Relaxed structures: PtPd4Cu3

One point defect at a time was put into PtPd4Cu3: Pt-on-Cu antisite (site 1 of 3); Pd vacancy (site 2 of 2); Pt vacancy. The perfect cell has 32 atoms. Its lattice was held, and the atoms relaxed.

A neutral Pt-on-Cu antisite (site 1 of 3) in PtPd4Cu3 (Pmma), 32-atom cell, relaxed in r2SCAN:
{"group": "C2/m", "cell": {"a": 9.278, "b": 10.769, "c": 8.851, "beta": 90.0}, "sites": [["Cu", "2a", 0, 0, 0], ["Cu", "2b", 0, 0.5, 0], ["Cu", "2c", 0, 0, 0.5], ["Cu", "4i", 0.1682, 0.5, 0.749], ["Cu", "4i", 0.1683, 0, 0.7537], ["Cu", "8j", 0.1672, 0.2501, 0.7509], ["Pd", "8j", 0.0786, 0.1234, 0.2507], ["Pd", "8j", 0.0806, 0.3749, 0.2456], ["Pd", "8j", 0.2455, 0.1238, 0.5027], ["Pd", "8j", 0.2498, 0.377, 0.9975], ["Pt", "2d", 0, 0.5, 0.5], ["Pt", "4g", 0, 0.2484, 0], ["Pt", "4h", 0, 0.2509, 0.5]]}

A neutral Pt-on-Cu antisite (site 1 of 3) in PtPd4Cu3 (Pmma), 32-atom cell, relaxed in PBEsol:
{"group": "C2/m", "cell": {"a": 9.213, "b": 10.705, "c": 8.788, "beta": 90.0}, "sites": [["Cu", "2a", 0, 0, 0], ["Cu", "2b", 0, 0.5, 0], ["Cu", "2c", 0, 0, 0.5], ["Cu", "4i", 0.1679, 0, 0.7531], ["Cu", "4i", 0.168, 0.5, 0.7495], ["Cu", "8j", 0.1672, 0.2501, 0.7508], ["Pd", "8j", 0.0792, 0.1234, 0.2505], ["Pd", "8j", 0.0812, 0.3749, 0.2462], ["Pd", "8j", 0.246, 0.1239, 0.5022], ["Pd", "8j", 0.2499, 0.3768, 0.9979], ["Pt", "2d", 0, 0.5, 0.5], ["Pt", "4g", 0, 0.2487, 0], ["Pt", "4h", 0, 0.2504, 0.5]]}

A neutral Pd vacancy (site 2 of 2) in PtPd4Cu3 (Pmma), 32-atom cell, relaxed in r2SCAN:
31
Lattice="0 5.3843 -4.6388 0 -5.3843 -4.6388 -8.8507 0 0" pbc="T T T"
Cu -6.638 0.017 -8.521
Pd -2.213 -1.299 -7.691
Cu -4.423 -2.687 -6.951
Cu -0.002 -2.687 -6.951
Pt -4.375 0.043 -6.961
Pt -0.051 0.043 -6.961
Cu -4.398 2.672 -6.955
Cu -0.028 2.672 -6.955
Pd -6.638 -1.34 -6.252
Pd -6.638 1.357 -6.236
Cu -2.213 -2.678 -5.402
Cu -2.213 0.031 -5.428
Cu -2.213 2.676 -5.393
Pd -4.336 -4.025 -4.616
Pd -0.089 -4.025 -4.616
Pd -8.85 -1.371 -4.644
Pd -4.426 -1.371 -4.644
Pd -4.419 1.368 -4.636
Pd -0.006 1.368 -4.636
Pd -8.849 4.028 -4.623
Pd -4.427 4.028 -4.623
Cu -6.638 -2.704 -3.903
Cu -6.638 0.009 -3.87
Cu -6.638 2.685 -3.891
Pd -2.213 -1.466 -3.051
Pd -2.213 1.362 -3.036
Pt -4.413 -0.013 -2.32
Pt -0.012 -0.013 -2.32
Pd -6.638 -1.362 -1.602
Pd -6.638 1.358 -1.563
Cu -2.213 -0.03 -0.778

A neutral Pd vacancy (site 2 of 2) in PtPd4Cu3 (Pmma), 32-atom cell, relaxed in PBEsol:
31
Lattice="0 5.3524 -4.6065 0 -5.3524 -4.6065 -8.7884 0 0" pbc="T T T"
Cu -6.591 0.017 -8.46
Pd -2.197 -1.3 -7.644
Cu -4.393 -2.672 -6.903
Cu -0.002 -2.672 -6.903
Pt -4.345 0.039 -6.913
Pt -0.049 0.039 -6.913
Cu -4.367 2.657 -6.908
Cu -0.027 2.657 -6.908
Pd -6.591 -1.329 -6.2
Pd -6.591 1.35 -6.187
Cu -2.197 -2.668 -5.366
Cu -2.197 0.024 -5.391
Cu -2.197 2.657 -5.368
Pd -4.311 -4.001 -4.583
Pd -0.084 -4.001 -4.583
Pd -8.787 -1.362 -4.611
Pd -4.396 -1.362 -4.611
Pd -4.389 1.358 -4.605
Pd -0.005 1.358 -4.605
Pd -4.394 4.005 -4.593
Pd 0 4.005 -4.593
Cu -6.591 -2.685 -3.87
Cu -6.591 2.671 -3.859
Cu -6.591 0.009 -3.842
Pd -2.197 -1.443 -3.039
Pd -2.197 1.35 -3.026
Pt -4.383 -0.011 -2.303
Pt -0.011 -0.011 -2.303
Pd -6.591 -1.352 -1.582
Pd -6.591 1.351 -1.547
Cu -2.197 -0.024 -0.767

A neutral Pt vacancy in PtPd4Cu3 (Pmma), 32-atom cell, relaxed in r2SCAN:
{"group": "C2/m", "cell": {"a": 9.278, "b": 10.769, "c": 8.851, "beta": 90.0}, "sites": [["Cu", "4g", 0, 0.2513, 0], ["Cu", "4h", 0, 0.2444, 0.5], ["Cu", "4i", 0.1719, 0, 0.7438], ["Cu", "4i", 0.1725, 0.5, 0.7544], ["Cu", "8j", 0.1724, 0.2485, 0.7477], ["Pd", "8j", 0.0697, 0.3759, 0.2591], ["Pd", "8j", 0.0782, 0.1268, 0.249], ["Pd", "8j", 0.24, 0.3749, 0.5041], ["Pd", "8j", 0.2496, 0.3732, 0.0058], ["Pt", "2a", 0, 0, 0], ["Pt", "2b", 0, 0.5, 0], ["Pt", "2c", 0, 0, 0.5]]}

A neutral Pt vacancy in PtPd4Cu3 (Pmma), 32-atom cell, relaxed in PBEsol:
{"group": "C2/m", "cell": {"a": 9.213, "b": 10.705, "c": 8.788, "beta": 90.0}, "sites": [["Cu", "4g", 0, 0.2512, 0], ["Cu", "4h", 0, 0.2452, 0.5], ["Cu", "4i", 0.1717, 0, 0.7443], ["Cu", "4i", 0.1719, 0.5, 0.7535], ["Cu", "8j", 0.1718, 0.2486, 0.7478], ["Pd", "8j", 0.071, 0.3758, 0.2584], ["Pd", "8j", 0.0788, 0.1267, 0.2491], ["Pd", "8j", 0.2409, 0.375, 0.5037], ["Pd", "8j", 0.2495, 0.3733, 0.0051], ["Pt", "2a", 0, 0, 0], ["Pt", "2b", 0, 0.5, 0], ["Pt", "2c", 0, 0, 0.5]]}
